Trigonal V4Si3Ge from first principles

V4Si3Ge was modelled from RuGe (P213) by replacing Ru by V, then replacing 75% of the Ge by Si in an ordered pattern.

How was it computed?
r2SCAN: meta-GGA DFT (our DFT code), gave the structure
HSE06: hybrid DFT (our DFT code), relaxed for itself
PBEsol: plane-wave DFT (our DFT code), relaxed for itself

Computing times, on virtual CPUs of a shared AMD EPYC server
Method | k-points | One run
r2SCAN (our DFT code) | 7×7×7 | 56 s on 1 CPU
PBEsol (our DFT code) | 7×7×7 | 35 s on 1 CPU
rMGGAC (VASP) | 7×7×7 | not given
LAK (VASP) | 7×7×7 | not given
HSE06 (our DFT code) | 6×6×6 | 1.8 min on 2 CPUs
One run is the wall time to compute the 8-atom cell from scratch, at fixed geometry with those k-points, plus any analysis of its bands, orbitals and charges, which differs between methods.

HSE06 tends to make a metal's bands too wide and its moments too large, so a GGA is often nearer to measurement. The density of states is a broadened average over interpolated bands, and can be 20% or more from the value at the Fermi level itself. A review of the runs doubts the density of states from rMGGAC (VASP), as the run may have ended in a false, metastable or unconverged electronic or spin state.

Where are the atoms?
data_V4Si3Ge
_symmetry_space_group_name_H-M 'R3'
_symmetry_Int_Tables_number 146
_cell_length_a 6.684
_cell_length_b 6.684
_cell_length_c 8.285
_cell_angle_alpha 90
_cell_angle_beta 90
_cell_angle_gamma 120
loop_
_atom_site_label
_atom_site_fract_x
_atom_site_fract_y
_atom_site_fract_z
Si1 0.6287 0.0676 0.218
Ge1 0 0 0.3482
V1 0.0161 0.2569 0.1192
V2 0 0 0.6401

What does the calculation predict?
Formation energy (eV/atom): r2SCAN gives −0.396, HSE06 gives −0.461, PBEsol gives −0.474
Volume per atom (Å³): r2SCAN gives 13.36, HSE06 gives 13.15, PBEsol gives 13.19
Bulk modulus (GPa): HSE06 gives 195, PBEsol gives 186
Density of states within 0.4 eV of E_F (states/eV per atom): r2SCAN gives 0.55, HSE06 gives 0.37, PBEsol gives 0.61
Shear modulus (GPa): PBEsol gives 91
Debye temperature from elasticity (K): PBEsol gives 563

It has no band gap in r2SCAN, and the states at the Fermi level are mainly V d. It has none in HSE06 either.

What is known of its stability?
At 0 K, r2SCAN finds no imaginary vibration at the zone centre. Its r2SCAN energy of mixing from VGe and VSi in the P213 structure is +8 meV/atom.